Relaxed structures: SrAu3Ga

In SrAu3Ga, every Sr atom was replaced by Ca, Ba or Eu. Each began in the structure of SrAu3Ga, and the atoms and the lattice relaxed within its symmetry.

SrAu3Ga (I4mm), unstable to distortion according to a learned potential, relaxed in r2SCAN (VASP) (doubtful: it relaxed to a cell whose proportions differ from the given one's by over 8%):
{"group": "I4mm", "cell": {"a": 4.691, "c": 10.122}, "sites": [["Au", "2a", 0, 0, 0.6011], ["Au", "4b", 0, 0.5, 0.2571], ["Ga", "2a", 0, 0, 0.358], ["Sr", "2a", 0, 0, 0.0007]]}

SrAu3Ga (I4mm), unstable to distortion according to a learned potential, relaxed in WC (SIESTA):
{"group": "I4mm", "cell": {"a": 4.385, "c": 11.148}, "sites": [["Au", "2a", 0, 0, 0.5955], ["Au", "4b", 0, 0.5, 0.2527], ["Ga", "2a", 0, 0, 0.3732], ["Sr", "2a", 0, 0, 0.9998]]}

CaAu3Ga (I4mm), relaxed in r2SCAN (VASP):
{"group": "I4mm", "cell": {"a": 4.254, "c": 11.478}, "sites": [["Au", "2a", 0, 0, 0.5902], ["Au", "4b", 0, 0.5, 0.2536], ["Ca", "2a", 0, 0, 0.9991], ["Ga", "2a", 0, 0, 0.3774]]}

BaAu3Ga (I4mm), relaxed in PBEsol (VASP):
{"group": "I4mm", "cell": {"a": 4.74, "c": 10.102}, "sites": [["Au", "2a", 0, 0, 0.6043], ["Au", "4b", 0, 0.5, 0.2561], ["Ba", "2a", 0, 0, 0.0006], ["Ga", "2a", 0, 0, 0.3568]]}

BaAu3Ga (I4mm), relaxed in WC (SIESTA):
{"group": "I4mm", "cell": {"a": 4.632, "c": 10.558}, "sites": [["Au", "2a", 0, 0, 0.6019], ["Au", "4b", 0, 0.5, 0.2543], ["Ba", "2a", 0, 0, 0], ["Ga", "2a", 0, 0, 0.3634]]}

EuAu3Ga (I4mm), spin-polarized, relaxed in r2SCAN (VASP):
{"group": "I4mm", "cell": {"a": 4.379, "c": 11.147}, "sites": [["Au", "2a", 0, 0, 0.5935], ["Au", "4b", 0, 0.5, 0.2546], ["Eu", "2a", 0, 0, 0.9984], ["Ga", "2a", 0, 0, 0.3729]]}

CaAu3Ga (I4mm), held on the lattice of SrAu3Ga, relaxed in PBEsol (VASP):
{"group": "I4mm", "cell": {"a": 4.51, "c": 10.606}, "sites": [["Au", "2a", 0, 0, 0.5976], ["Au", "4b", 0, 0.5, 0.254], ["Ca", "2a", 0, 0, 0.0011], ["Ga", "2a", 0, 0, 0.3673]]}

CaAu3Ga (I4mm), held on the lattice of SrAu3Ga, relaxed in r2SCAN (VASP) (doubtful: it relaxed to a cell whose proportions differ from the given one's by over 8%):
{"group": "I4mm", "cell": {"a": 4.691, "c": 10.123}, "sites": [["Au", "2a", 0, 0, 0.6012], ["Au", "4b", 0, 0.5, 0.2575], ["Ca", "2a", 0, 0, 0.999], ["Ga", "2a", 0, 0, 0.3588]]}
